Hf2ZrVO8 (P-42m)

This crystal was modelled from Zr3SnO8 (P-43m) by replacing 66.7% of the Zr by Hf in an ordered pattern, then replacing Sn by V.

How was it computed?
The geometry is from r2SCAN (VASP, 520 eV cutoff) under symmetry constraints. Single-point runs followed with the hybrid HSE06 (VASP) and PBEsol+SOC (VASP). Values from PBEsol (GPAW) follow a separate relaxation.

Computing times, on virtual CPUs of a shared Intel Xeon server
Method | k-points | One run
r2SCAN (VASP) | 7×7×7 | not given
PBEsol (GPAW) | 7×7×7 | 2.7 min on 8 CPUs
PBEsol+SOC (VASP) | 7×7×7 | not given
mBEEF (VASP) | 7×7×7 | not given
HSE06 (VASP) | 4×4×4 | not given
HSE06+BSE (VASP) | 5×5×5 | not given
One run is the wall time to compute the 12-atom cell from scratch, at fixed geometry with those k-points, plus any analysis of its bands, orbitals and charges, which differs between methods. The time of a method with +BSE in its name includes its semilocal bands and screening, but not the run whose gap it borrows.

Optical values are for the mean permittivity over polarisations, from direct transitions, broadened by 0.1 eV or more, and lack excitons, local fields and phonons. They have a k-mesh of their own (12×12×12), which can leave them a few per cent off. In tests on transparent crystals, the index at 589 nm was typically 11% too high in PBEsol and 6% too high in r2SCAN. Where d or f shells are partly filled, semilocal DFT can put their empty levels several eV too low, or make an insulator a metal, and the spectrum is then far off. In tests on known crystals, the index and extinction at 193 nm were typically 0.1 off, and at times 0.6. A method whose gap is too narrow can find absorption in a crystal that is really transparent at that wavelength. The density of states is a broadened average over interpolated bands, and can be 20% or more from the value at the Fermi level itself. The spins were started parallel, and another order may lie lower.

Where are the atoms?
Tetragonal, P-42m (No. 111), with a = 5.045 Å, c = 5.024 Å
O 4n (0.203, 0.203, 0.224), 4n (0.296, 0.704, 0.291)
Hf 2f (0, 1/2, 1/2)
Zr 1d (1/2, 1/2, 0)
V 1a (0, 0, 0)

What does the calculation predict?
Property | r2SCAN | HSE06 | PBEsol | PBEsol+SOC
Band gap (eV) | 0.44 | 2.65 | 0.00 | 0.00
Formation energy (eV/atom) | −3.528 | n/a | −3.201 | n/a
Spin moment per atom (μB) | 0.08 | 0.08 | 0.08 | 0.08
Volume per atom (Å³) | 10.66 | n/a | 10.61 | n/a
Reflectance at 589 nm (%) | 18.0 | n/a | 17.4 | n/a
Refractive index at 589 nm | 2.47 | n/a | 2.43 | n/a
Extinction coefficient at 193 nm | 1.18 | n/a | 1.39 | n/a
Density of states within 0.4 eV of E_F (states/eV per atom) | n/a | n/a | 0.23 | 0.22

In r2SCAN the valence edge is mainly V d and O p; the conduction edge is mainly V d. In VASP, PBEsol gives a reflectance at 589 nm of 19.5% (while in GPAW it gives 17.4%) and an extinction coefficient at 193 nm of 1.52 (while in GPAW it gives 1.39). Excitons were added by the Bethe-Salpeter equation (HSE06+BSE, in VASP), on r2SCAN bands moved rigidly to the gap of HSE06. In tests, such excitons' binding energies lay 10 to 90% above those of published calculations. The ions are held still. In a polar crystal their screening weakens the real binding, at times severalfold if it is well under 1 eV. In a magnet the binding energy is rough, and excitons that flip a spin are left out. In HSE06+BSE, the lowest direct exciton's binding energy is 2.47 eV. The binding energy counts from the smallest direct gap, and that exciton is dark or weak.

What is known of its stability?
At 0 K, the machine-learned potential PET-OMat-S finds it unstable against strain.